Computed properties of HfNb4CN4 (R3m)

The starting structure is that of NbN (Fm-3m), with 1/5 of the N replaced by C and 1/5 of the Nb replaced by Hf in one ordered arrangement.

We optimised the atoms and lattice with plane-wave PBEsol in VASP, keeping the symmetry. For comparison we relaxed it with the machine-learned potential MACE-MPA-0 and r2SCAN (VASP).

Computing times, on virtual CPUs of a shared Intel Xeon server
Method | k-points | One run
PBEsol (VASP) | 12×12×12 | not given
SCAN+rVV10 (VASP) | 12×12×12 | not given
r2SCAN (VASP) | 12×12×12 | not given
MACE-MPA-0 | n/a | under 1 s on 1 CPU
PBEsol+DMFT (w2dynamics) | 12×12×12 | 24 min on 16 CPUs
One run is the wall time to compute the 10-atom cell from scratch, at fixed geometry with those k-points, plus any analysis of its bands, orbitals and charges, which differs between methods. DMFT's k-points and times are for primitive cells, which can have fewer atoms, and one run covers its bands and all the iterations of its loop.

A machine-learned potential finds that this structure, once disturbed, distorts and gains at least 21 meV per atom. The formation energy's elemental references include diamond-cubic C. The density of states is a broadened average over interpolated bands, and can be 20% or more from the value at the Fermi level itself.

The crystal is trigonal (R3m). Its primitive cell in JSON:
{"lattice_angstrom": [[-3.1285, 0.0, 0.0], [1.5642, -2.7093, 0.0], [1.5642, 0.9031, 12.7165]], "species": ["C", "N", "N", "N", "N", "Nb", "Nb", "Nb", "Nb", "Hf"], "fractional": [[0.4017, 0.2009, 0.6026], [0.999, 0.9995, 0.9985], [0.2022, 0.6011, 0.8032], [0.5987, 0.7994, 0.3981], [0.7986, 0.3993, 0.1979], [0.6015, 0.3008, 0.9023], [0.7985, 0.8992, 0.6977], [0.004, 0.502, 0.5059], [0.3978, 0.6989, 0.0967], [0.198, 0.099, 0.297]]}

At 0 K, MACE-MPA-0 finds it unstable against strain.

Formation energy (eV/atom): PBEsol gives −1.267, MACE-MPA-0 gives −1.056, r2SCAN gives −1.256
Volume per atom (Å³): PBEsol gives 10.78, MACE-MPA-0 gives 11.25, r2SCAN gives 11.03
Density of states at E_F (states/eV per atom): PBEsol gives 0.40, r2SCAN gives 0.38

It has no band gap in PBEsol, and the states at the Fermi level are mainly Nb d. Dynamical mean-field theory (PBEsol+DMFT in w2dynamics; U = 3.1 eV and J = 0.48 eV on Nb d; a static U of 6 eV on N p) describes the paramagnet at 600 K. Such results depend on U and J, and some true Mott insulators stay metals. The paramagnet is a Fermi liquid. It has a mass enhancement of 1.1 and no large unscreened d moment.